Relaxed structures: MoSi3C4

One point defect at a time was put into MoSi3C4: C vacancy (site 3 of 4); Si vacancy (site 3 of 3); Si-on-Mo antisite. The perfect cell has 32 atoms. Its lattice was held, and the atoms relaxed.

MoSi3C4 (P3m1), relaxed in r2SCAN (VASP):
{"group": "P3m1", "cell": {"a": 3.095, "c": 10.586}, "sites": [["C", "1a", 0, 0, 0.005], ["C", "1a", 0, 0, 0.4795], ["C", "1b", "1/3", "2/3", 0.7676], ["C", "1c", "2/3", "1/3", 0.243], ["Mo", "1b", "1/3", "2/3", 0.5669], ["Si", "1a", 0, 0, 0.2999], ["Si", "1a", 0, 0, 0.8237], ["Si", "1c", "2/3", "1/3", 0.0625]]}

A neutral C vacancy (site 3 of 4) in MoSi3C4 (P3m1), 32-atom cell, relaxed in r2SCAN (VASP):
{"group": "P3m1", "cell": {"a": 6.189, "c": 10.586}, "sites": [["C", "1a", 0, 0, 0.9962], ["C", "1b", "1/3", "2/3", 0.7566], ["C", "1c", "2/3", "1/3", 0.2381], ["C", "3d", 0.0105, 0.5053, 0.5187], ["C", "3d", 0.1668, 0.3337, 0.2347], ["C", "3d", 0.3329, 0.1664, 0.7561], ["C", "3d", 0.5001, 0.0003, 0.9965], ["Mo", "1c", "2/3", "1/3", 0.44], ["Mo", "3d", 0.1478, 0.2956, 0.4311], ["Si", "1a", 0, 0, 0.1769], ["Si", "1a", 0, 0, 0.6916], ["Si", "1b", "1/3", "2/3", 0.9377], ["Si", "3d", 0.3322, 0.1661, 0.9368], ["Si", "3d", 0.5005, 0.0009, 0.178], ["Si", "3d", 0.5005, 0.001, 0.6984]]}

A neutral C vacancy (site 3 of 4) in MoSi3C4 (P3m1), 32-atom cell, relaxed in PBEsol (VASP):
{"group": "P3m1", "cell": {"a": 6.176, "c": 10.576}, "sites": [["C", "1a", 0, 0, 0.2397], ["C", "1b", "1/3", "2/3", 0.9968], ["C", "1c", "2/3", "1/3", 0.7563], ["C", "3d", 0.1672, 0.3344, 0.7555], ["C", "3d", 0.3329, 0.1665, 0.9969], ["C", "3d", 0.3448, 0.1724, 0.5173], ["C", "3d", 0.5002, 0.0003, 0.2366], ["Mo", "1a", 0, 0, 0.4383], ["Mo", "3d", 0.037, 0.5185, 0.4318], ["Si", "1b", "1/3", "2/3", 0.1777], ["Si", "1b", "1/3", "2/3", 0.6886], ["Si", "1c", "2/3", "1/3", 0.9376], ["Si", "3d", 0.1673, 0.3347, 0.9365], ["Si", "3d", 0.3323, 0.1661, 0.6978], ["Si", "3d", 0.333, 0.1665, 0.1786]]}

A neutral Si vacancy (site 3 of 3) in MoSi3C4 (P3m1), 32-atom cell, relaxed in r2SCAN (VASP):
{"group": "P3m1", "cell": {"a": 6.189, "c": 10.586}, "sites": [["C", "1a", 0, 0, 0.5203], ["C", "1a", 0, 0, 0.9846], ["C", "1b", "1/3", "2/3", 0.7549], ["C", "1c", "2/3", "1/3", 0.2325], ["C", "3d", 0.0006, 0.5003, 0.9958], ["C", "3d", 0.1822, 0.3644, 0.2465], ["C", "3d", 0.3356, 0.1678, 0.7551], ["C", "3d", 0.5032, 0.0064, 0.517], ["Mo", "1c", "2/3", "1/3", 0.4308], ["Mo", "3d", 0.1666, 0.3332, 0.4282], ["Si", "1a", 0, 0, 0.7014], ["Si", "1b", "1/3", "2/3", 0.9374], ["Si", "3d", 0.327, 0.1635, 0.9398], ["Si", "3d", 0.5009, 0.0018, 0.6991], ["Si", "3d", 0.5015, 0.003, 0.1749]]}

A neutral Si vacancy (site 3 of 3) in MoSi3C4 (P3m1), 32-atom cell, relaxed in PBEsol (VASP):
{"group": "P3m1", "cell": {"a": 6.176, "c": 10.576}, "sites": [["C", "1a", 0, 0, 0.2335], ["C", "1b", "1/3", "2/3", 0.5201], ["C", "1b", "1/3", "2/3", 0.9861], ["C", "1c", "2/3", "1/3", 0.7549], ["C", "3d", 0.1656, 0.3312, 0.7554], ["C", "3d", 0.3271, 0.1635, 0.5165], ["C", "3d", 0.3339, 0.1669, 0.9958], ["C", "3d", 0.5144, 0.0287, 0.2466], ["Mo", "1a", 0, 0, 0.4301], ["Mo", "3d", 0.0003, 0.5001, 0.4282], ["Si", "1b", "1/3", "2/3", 0.7012], ["Si", "1c", "2/3", "1/3", 0.9371], ["Si", "3d", 0.1694, 0.3389, 0.9398], ["Si", "3d", 0.3304, 0.1652, 0.1751], ["Si", "3d", 0.3317, 0.1659, 0.6987]]}

A neutral Si-on-Mo antisite in MoSi3C4 (P3m1), 32-atom cell, relaxed in r2SCAN (VASP):
{"group": "P3m1", "cell": {"a": 6.189, "c": 10.586}, "sites": [["C", "1a", 0, 0, 0.2491], ["C", "1b", "1/3", "2/3", 0.5137], ["C", "1b", "1/3", "2/3", 0.9961], ["C", "1c", "2/3", "1/3", 0.7527], ["C", "3d", 0.0006, 0.5003, 0.234], ["C", "3d", 0.1671, 0.3342, 0.7562], ["C", "3d", 0.3082, 0.1541, 0.5162], ["C", "3d", 0.331, 0.1655, 0.9975], ["Mo", "3d", 0.5135, 0.0271, 0.4325], ["Si", "1a", 0, 0, 0.4367], ["Si", "1b", "1/3", "2/3", 0.1769], ["Si", "1b", "1/3", "2/3", 0.6942], ["Si", "1c", "2/3", "1/3", 0.938], ["Si", "3d", 0.1668, 0.3336, 0.9371], ["Si", "3d", 0.3289, 0.1644, 0.6966], ["Si", "3d", 0.333, 0.1665, 0.1801]]}
